Relaxed structures: NbNBr

In NbNBr, a fraction x of the Nb atoms was replaced by Ta. Every composition used one cell of 12 atoms with 4 of these sites, and the atoms and the lattice relaxed.

TaNBr (P3m1), relaxed in PBE+D3(BJ) (VASP):
{"group": "P3m1", "cell": {"a": 3.252, "c": 22.448}, "sites": [["Br", "1a", 0, 0, 0.6558], ["Br", "1a", 0, 0, 0.8253], ["Br", "1b", "1/3", "2/3", 0.4041], ["Br", "1c", "2/3", "1/3", 0.9695], ["N", "1a", 0, 0, 0.2022], ["N", "1a", 0, 0, 0.2783], ["N", "1b", "1/3", "2/3", 0.5331], ["N", "1c", "2/3", "1/3", 0.0982], ["Ta", "1b", "1/3", "2/3", 0.0616], ["Ta", "1b", "1/3", "2/3", 0.2377], ["Ta", "1b", "1/3", "2/3", 0.7395], ["Ta", "1c", "2/3", "1/3", 0.4948]]}
